Tetragonal Cr4Al from first principles

The starting structure is a calculated one from the Alexandria database (agm003194928).

Structure relaxed by PBEsol in our DFT code. Also run on that structure: the hybrid HSE06 (our DFT code) and the hybrid HSE03 (our DFT code). Relaxed separately: the machine-learned potential PET-OMat-S.

Computing times, on virtual CPUs of a shared AMD EPYC server
Method | k-points | One run
PBEsol (our DFT code) | 15×15×15 | 54 s on 1 CPU
rMGGAC (VASP) | 15×15×15 | not given
r2SCAN (GPAW) | 15×15×15 | not given
HSE06 (our DFT code) | 14×14×14 | 34 s on 16 CPUs
HSE03 (our DFT code) | 14×14×14 | 36 s on 16 CPUs
PET-OMat-S | n/a | under 1 s on 1 CPU
One run is the wall time to compute the 5-atom cell from scratch, at fixed geometry with those k-points, plus any analysis of its bands, orbitals and charges, which differs between methods.

The properties listed below are for a state with no moment on Cr. HSE06 tends to make a metal's bands too wide and its moments too large, so a GGA is often nearer to measurement. HSE03 tends to make a metal's bands too wide and its moments too large, so a GGA is often nearer to measurement. HSE03 is the screened hybrid HSE with about the range that was first printed for it, which is shorter than HSE06's. The density of states is a broadened average over interpolated bands, and can be 20% or more from the value at the Fermi level itself.

data_Cr4Al
_symmetry_space_group_name_H-M 'I4/m'
_symmetry_Int_Tables_number 87
_cell_length_a 6.388
_cell_length_b 6.388
_cell_length_c 2.857
_cell_angle_alpha 90
_cell_angle_beta 90
_cell_angle_gamma 90
loop_
_atom_site_label
_atom_site_fract_x
_atom_site_fract_y
_atom_site_fract_z
Al1 0 0 0
Cr1 0.1875 0.3886 0

Property | Method and value
Formation energy (eV/atom) | PBEsol gives −0.064, PET-OMat-S gives −0.059
Volume per atom (Å³) | PBEsol gives 11.66, PET-OMat-S gives 12.02
Bulk modulus (GPa) | PBEsol gives 236, PET-OMat-S gives 190
Density of states at E_F (states/eV per atom) | PBEsol gives 0.64, HSE06 gives 0.45, HSE03 gives 0.50
Shear modulus (GPa) | PBEsol gives 127, PET-OMat-S gives 103
Debye temperature from elasticity (K) | PBEsol gives 637, PET-OMat-S gives 575
Highest phonon at Γ (cm⁻¹) | PBEsol gives 404, PET-OMat-S gives 387

It has no band gap in PBEsol, and the states at the Fermi level are mainly Cr d. It has none in HSE06 or HSE03 either.

At 0 K, PBEsol finds no imaginary vibration at the zone centre.